Relaxed structures: Fe4Ni

Films of Fe4Ni with (100) faces were cut to different thicknesses. Each has the bulk's composition, and bare surfaces. Indices refer to the conventional cell of the ordered crystal (C2/m). On the cubic axes of the simpler crystal in which Fe and Ni aren't told apart, (100) is of the type {211}. The in-plane lattice was held at the bulk's, and all atoms relaxed.

Fe4Ni (C2/m), spin-polarized, relaxed in PBE (VASP):
{"group": "C2/m", "cell": {"a": 11.752, "b": 4.033, "c": 2.468, "beta": 97.85}, "sites": [["Fe", "4i", 0.0998, 0.5, 0.9102], ["Fe", "4i", 0.2015, 0, 0.3002], ["Ni", "2c", 0, 0, 0.5]]}

The (100) surface of Fe4Ni (C2/m), 5.8 Å film, spin-polarized, relaxed in PBE (VASP):
5
Lattice="4.0329 0 0 0 2.4678 0 0 0 17.6918" pbc="T T F"
Fe 2.016 1.095 6.568
Fe 0 2.058 7.65
Ni 2.016 0.431 8.846
Fe 0 1.271 10.042
Fe 2.016 2.235 11.124

The (100) surface of Fe4Ni (C2/m), 11.6 Å film, spin-polarized, relaxed in PBE (VASP):
10
Lattice="4.0329 0 0 0 2.4678 0 0 0 23.5128" pbc="T T F"
Fe 2.016 1.081 6.579
Fe 0 2.068 7.623
Ni 2.016 0.436 8.86
Fe 0 1.291 9.99
Fe 2.016 2.078 11.207
Fe 0 0.449 12.306
Fe 2.016 1.236 13.523
Ni 0 2.091 14.653
Fe 2.016 0.458 15.89
Fe 0 1.446 16.934

The (100) surface of Fe4Ni (C2/m), 17.5 Å film, spin-polarized, relaxed in PBE (VASP):
15
Lattice="4.0329 0 0 0 2.4678 0 0 0 29.3338" pbc="T T F"
Fe 2.016 1.074 6.578
Fe 0 2.064 7.624
Ni 2.016 0.439 8.856
Fe 0 1.292 9.988
Fe 2.016 2.079 11.199
Fe 0 0.446 12.316
Fe 2.016 1.244 13.503
Ni 0 2.096 14.667
Fe 2.016 0.479 15.831
Fe 0 1.278 17.018
Fe 2.016 2.113 18.135
Fe 0 0.431 19.346
Ni 2.016 1.284 20.478
Fe 0 2.127 21.71
Fe 2.016 0.65 22.756
